Relaxed structures: HfO2

Films of HfO2 with (001) faces were cut to different thicknesses. Each has the bulk's composition, and bare surfaces. The in-plane lattice was held at the bulk's, and all atoms relaxed.

The (001) surface of HfO2 (P42/mnm), 4.8 Å film, relaxed in r2SCAN (VASP):
9
Lattice="4.8137 0 0 0 4.8137 0 0 0 16.1982" pbc="T T F"
O 1.012 1.012 6.561
Hf 2.407 2.407 6.627
O 3.802 3.802 6.561
Hf 0 0 8.099
O 3.33 1.484 8.099
O 1.484 3.33 8.099
O 1.012 1.012 9.637
Hf 2.407 2.407 9.571
O 3.802 3.802 9.637

The (001) surface of HfO2 (P42/mnm), 6.4 Å film, relaxed in r2SCAN (VASP):
12
Lattice="4.8137 0 0 0 4.8137 0 0 0 17.7973" pbc="T T F"
O 1.036 1.036 6.432
O 3.778 3.778 6.432
Hf 2.407 2.407 6.87
Hf 0 0 7.737
O 3.381 1.433 8.204
O 1.433 3.381 8.204
O 0.974 0.974 9.593
O 3.84 3.84 9.593
Hf 2.407 2.407 10.06
Hf 0 0 10.927
O 3.443 1.371 11.366
O 1.371 3.443 11.366

The (001) surface of HfO2 (P42/mnm), 8.0 Å film, relaxed in r2SCAN (VASP):
15
Lattice="4.8137 0 0 0 4.8137 0 0 0 19.3964" pbc="T T F"
O 1.011 1.011 6.514
O 3.803 3.803 6.514
Hf 2.407 2.407 6.686
Hf 0 0 7.956
O 3.342 1.471 8.102
O 1.471 3.342 8.102
O 0.939 0.939 9.698
Hf 2.407 2.407 9.698
O 3.874 3.874 9.698
O 3.342 1.471 11.295
O 1.471 3.342 11.295
Hf 0 0 11.44
Hf 2.407 2.407 12.71
O 1.011 1.011 12.882
O 3.803 3.803 12.882

The (001) surface of HfO2 (P42/mnm), 9.6 Å film, relaxed in r2SCAN (VASP):
18
Lattice="4.8137 0 0 0 4.8137 0 0 0 20.9955" pbc="T T F"
O 1.023 1.023 6.455
O 3.791 3.791 6.455
Hf 2.407 2.407 6.793
Hf 0 0 7.812
O 3.361 1.453 8.163
O 1.453 3.361 8.163
O 0.952 0.952 9.624
O 3.861 3.861 9.624
Hf 2.407 2.407 9.902
Hf 0 0 11.094
O 3.359 1.454 11.372
O 1.454 3.359 11.372
O 0.954 0.954 12.832
O 3.859 3.859 12.832
Hf 2.407 2.407 13.183
Hf 0 0 14.203
O 3.43 1.384 14.54
O 1.384 3.43 14.54
